Cu3PAs (Cmme)

Cu3PAs was modelled from Zn3PAs (Cmme; itself made from Zn3P2 by substitution) by replacing Zn by Cu.

Method
We optimised the atoms and lattice with plane-wave PBE in VASP, keeping the symmetry. For comparison we relaxed it with the machine-learned potential PET-MAD-S 1.6.

Computing times, on virtual CPUs of a shared server
Method | k-points | One run
PBE (VASP) | 6×6×6 | 3.4 min on 4 CPUs
HSE06 (VASP) | 3×3×3 | 13 min on 6 CPUs
PET-MAD-S 1.6 | n/a | 1.1 s on 1 CPU
One run is the wall time to compute the 10-atom cell from scratch, at fixed geometry with those k-points, plus any analysis of its bands, orbitals and charges, which differs between methods.

A machine-learned potential finds that this structure, once disturbed, distorts and gains at least 65 meV per atom. The density of states is a broadened average over interpolated bands, and can be 20% or more from the value at the Fermi level itself. The formation energy's elemental references include orthorhombic P.

Properties
Method | Formation energy (eV/atom) | Volume per atom (Å³) | Bulk modulus (GPa) | Density of states at E_F (states/eV per atom)
PBE | 0.121 | 16.67 | n/a | 0.54
PET-MAD-S 1.6 | 0.106 | 16.19 | 100 | n/a

It has no band gap in PBE.

Stability
At 0 K, PET-MAD-S 1.6 finds no imaginary vibration in a supercell of 80 atoms. In PBE it is unstable against its elements.

Structure
The crystal is orthorhombic (Cmme). Its primitive cell in fractional coordinates:
a, b, c = 5.48, 5.48, 5.555 Å; α, β, γ = 90°, 90°, 91.78°
P 0 0 0
P 0.5 0.5 0
Cu 0.75 0.75 0.2389
Cu 0.25 0.75 0.7804
Cu 0.25 0.25 0.7611
Cu 0.75 0.25 0.2196
Cu 0.75 0.75 0.7611
Cu 0.25 0.25 0.2389
As 0 0.5 0.5
As 0.5 0 0.5